Computed properties of YCu3AsP (P-3m1)

This crystal was modelled from YCu3P2 (P-3m1) by making a 2 + 2 superlattice of P and As (0001) planes (on the ordered crystal's own axes).

r2SCAN: meta-GGA DFT (our DFT code), gave the structure
PBEsol: plane-wave DFT (Quantum ESPRESSO), relaxed for itself
PET-MAD-S 1.6: machine-learned potential, relaxed for itself
SCAN+rVV10: meta-GGA DFT (VASP), relaxed for itself

Computing times, on virtual CPUs of a shared AMD EPYC server
Method | k-points | One run
r2SCAN (our DFT code) | 9×9×2 | 63 s on 1 CPU
r2SCAN (VASP) | 9×9×2 | not given
PBEsol (Quantum ESPRESSO) | 9×9×2 | not given
SCAN+rVV10 (VASP) | 9×9×2 | not given
SCAN (GPAW) | 9×9×2 | not given
HSE06 (our DFT code) | 9×9×2 | 48 s on 8 CPUs
PET-MAD-S 1.6 | n/a | under 1 s on 1 CPU
One run is the wall time to compute the 12-atom cell from scratch, at fixed geometry with those k-points, plus any analysis of its bands, orbitals and charges, which differs between methods.

A machine-learned potential finds that this structure, once disturbed, distorts and gains at least 39 meV per atom. The formation energy's elemental references include orthorhombic P. SCAN+rVV10 is the meta-GGA SCAN with nonlocal correlation for dispersion forces. The density of states is a broadened average over interpolated bands, and can be 20% or more from the value at the Fermi level itself.

The crystal is trigonal (P-3m1). Its primitive cell in extended XYZ format, in Å:
12
Lattice="4.0211 0 0 -2.0105 3.4824 0 0 0 13.321" pbc="T T T"
As 2.011 1.161 4.946
As 0 2.322 8.375
P 2.011 1.161 11.622
P 0 2.322 1.699
Cu 0 0 3.223
Cu 0 0 10.098
Cu 2.011 1.161 2.181
Cu 2.011 1.161 9.125
Cu 0 2.322 4.196
Cu 0 2.322 11.14
Y 0 0 0
Y 0 0 6.661

Property | Method and value
Formation energy (eV/atom) | r2SCAN gives −0.607, PBEsol gives −0.558, PET-MAD-S 1.6 gives −0.613, SCAN+rVV10 gives −0.605
Volume per atom (Å³) | r2SCAN gives 15.54, PBEsol gives 15.08, PET-MAD-S 1.6 gives 15.51, SCAN+rVV10 gives 15.12
Density of states within 0.4 eV of E_F (states/eV per atom) | r2SCAN gives 0.09, PBEsol gives 0.13, SCAN+rVV10 gives 0.10

It has no band gap in r2SCAN. It has none in HSE06 either.

At 0 K, PET-MAD-S 1.6 finds almost no stiffness against one strain.